Relaxed structures: Fe2Co3Ga

Biaxial strain was applied to Fe2Co3Ga in the (100) plane. Positive strain is tensile. The atoms and the rest of the lattice relaxed, so that the only stress is the imposed one.

Fe2Co3Ga (P4/mmm), -3% biaxial strain in the (100) plane, spin-polarized, relaxed in PBEsol (VASP):
{"group": "Pmmm", "cell": {"a": 2.741, "b": 2.944, "c": 8.126}, "sites": [["Co", "1h", 0.5, 0.5, 0.5], ["Co", "2t", 0.5, 0.5, 0.1728], ["Fe", "2q", 0, 0, 0.3342], ["Ga", "1a", 0, 0, 0]]}

Fe2Co3Ga (P4/mmm), -1.5% biaxial strain in the (100) plane, spin-polarized, relaxed in PBEsol (VASP):
{"group": "Pmmm", "cell": {"a": 2.783, "b": 2.88, "c": 8.252}, "sites": [["Co", "1h", 0.5, 0.5, 0.5], ["Co", "2t", 0.5, 0.5, 0.1733], ["Fe", "2q", 0, 0, 0.3346], ["Ga", "1a", 0, 0, 0]]}

Fe2Co3Ga (P4/mmm), +1.5% biaxial strain in the (100) plane, spin-polarized, relaxed in PBEsol (VASP):
{"group": "Pmmm", "cell": {"a": 2.776, "b": 2.868, "c": 8.503}, "sites": [["Co", "1h", 0.5, 0.5, 0.5], ["Co", "2t", 0.5, 0.5, 0.1746], ["Fe", "2q", 0, 0, 0.335], ["Ga", "1a", 0, 0, 0]]}

Fe2Co3Ga (P4/mmm), +3% biaxial strain in the (100) plane, spin-polarized, relaxed in PBEsol (VASP):
{"group": "Pmmm", "cell": {"a": 2.732, "b": 2.91, "c": 8.629}, "sites": [["Co", "1h", 0.5, 0.5, 0.5], ["Co", "2t", 0.5, 0.5, 0.1755], ["Fe", "2q", 0, 0, 0.3352], ["Ga", "1a", 0, 0, 0]]}

Fe2Co3Ga (P4/mmm), +3% biaxial strain in the (100) plane, other dimensions held, spin-polarized, relaxed in PBEsol (VASP):
{"group": "Pmmm", "cell": {"a": 2.826, "b": 2.91, "c": 8.629}, "sites": [["Co", "1h", 0.5, 0.5, 0.5], ["Co", "2t", 0.5, 0.5, 0.1761], ["Fe", "2q", 0, 0, 0.3349], ["Ga", "1a", 0, 0, 0]]}
